Relaxed structures: CaYRh2

One point defect at a time was put into CaYRh2: Ca vacancy; Rh vacancy. The perfect cell has 32 atoms. Its lattice was held, and the atoms relaxed.

CaYRh2 (P4/mmm), relaxed in r2SCAN+rVV10:
{"group": "P4/mmm", "cell": {"a": 3.385, "c": 6.823}, "sites": [["Ca", "1a", 0, 0, 0], ["Rh", "2h", 0.5, 0.5, 0.2644], ["Y", "1b", 0, 0, 0.5]]}

A neutral Ca vacancy in CaYRh2 (P4/mmm), 32-atom cell, relaxed in r2SCAN:
{"group": "I4/mmm", "cell": {"a": 9.623, "c": 13.718}, "sites": [["Ca", "2b", 0, 0, 0.5], ["Ca", "4c", 0, 0.5, 0], ["Ca", "8h", 0.2375, 0.2375, 0], ["Rh", "16n", 0, 0.2477, 0.3678], ["Rh", "16n", 0, 0.253, 0.1348], ["Y", "4d", 0, 0.5, 0.25], ["Y", "4e", 0, 0, 0.2404], ["Y", "8f", 0.25, 0.25, 0.25]]}

A neutral Ca vacancy in CaYRh2 (P4/mmm), 32-atom cell, relaxed in PBEsol:
{"group": "I4/mmm", "cell": {"a": 9.527, "c": 13.595}, "sites": [["Ca", "2b", 0, 0, 0.5], ["Ca", "4c", 0, 0.5, 0], ["Ca", "8h", 0.2379, 0.2379, 0], ["Rh", "16n", 0, 0.2479, 0.3677], ["Rh", "16n", 0, 0.2526, 0.1349], ["Y", "4d", 0, 0.5, 0.25], ["Y", "4e", 0, 0, 0.2412], ["Y", "8f", 0.25, 0.25, 0.25]]}

A neutral Ca vacancy in CaYRh2 (P4/mmm), 32-atom cell, relaxed in r2SCAN+rVV10:
{"group": "I4/mmm", "cell": {"a": 9.576, "c": 13.646}, "sites": [["Ca", "2b", 0, 0, 0.5], ["Ca", "4c", 0, 0.5, 0], ["Ca", "8h", 0.2381, 0.2381, 0], ["Rh", "16n", 0, 0.2477, 0.3684], ["Rh", "16n", 0, 0.2523, 0.1337], ["Y", "4d", 0, 0.5, 0.25], ["Y", "4e", 0, 0, 0.2405], ["Y", "8f", 0.25, 0.25, 0.25]]}

A neutral Rh vacancy in CaYRh2 (P4/mmm), 32-atom cell, relaxed in r2SCAN:
{"group": "I4mm", "cell": {"a": 9.623, "c": 13.718}, "sites": [["Ca", "8d", 0, 0.2499, 0.4999], ["Ca", "8d", 0, 0.2506, 0.9997], ["Rh", "2a", 0, 0, 0.3666], ["Rh", "2a", 0, 0, 0.6331], ["Rh", "2a", 0, 0, 0.8663], ["Rh", "4b", 0, 0.5, 0.1324], ["Rh", "4b", 0, 0.5, 0.367], ["Rh", "8c", 0.2493, 0.2493, 0.6336], ["Rh", "8c", 0.2497, 0.2497, 0.3673], ["Y", "8d", 0, 0.2498, 0.75], ["Y", "8d", 0, 0.2505, 0.2501]]}

A neutral Rh vacancy in CaYRh2 (P4/mmm), 32-atom cell, relaxed in PBEsol:
{"group": "I4mm", "cell": {"a": 9.527, "c": 13.595}, "sites": [["Ca", "8d", 0, 0.2498, 0.4999], ["Ca", "8d", 0, 0.2501, 0.9999], ["Rh", "2a", 0, 0, 0.3669], ["Rh", "2a", 0, 0, 0.6331], ["Rh", "2a", 0, 0, 0.8657], ["Rh", "4b", 0, 0.5, 0.1325], ["Rh", "4b", 0, 0.5, 0.3669], ["Rh", "8c", 0.2487, 0.2487, 0.6337], ["Rh", "8c", 0.2496, 0.2496, 0.3672], ["Y", "8d", 0, 0.2498, 0.75], ["Y", "8d", 0, 0.2502, 0.2499]]}

A neutral Rh vacancy in CaYRh2 (P4/mmm), 32-atom cell, relaxed in r2SCAN+rVV10:
{"group": "I4mm", "cell": {"a": 9.576, "c": 13.646}, "sites": [["Ca", "8d", 0, 0.2499, 0], ["Ca", "8d", 0, 0.25, 0.4999], ["Rh", "2a", 0, 0, 0.3672], ["Rh", "2a", 0, 0, 0.6325], ["Rh", "2a", 0, 0, 0.8666], ["Rh", "4b", 0, 0.5, 0.1319], ["Rh", "4b", 0, 0.5, 0.3675], ["Rh", "8c", 0.2491, 0.2491, 0.6331], ["Rh", "8c", 0.2497, 0.2497, 0.3678], ["Y", "8d", 0, 0.2498, 0.75], ["Y", "8d", 0, 0.2501, 0.2498]]}
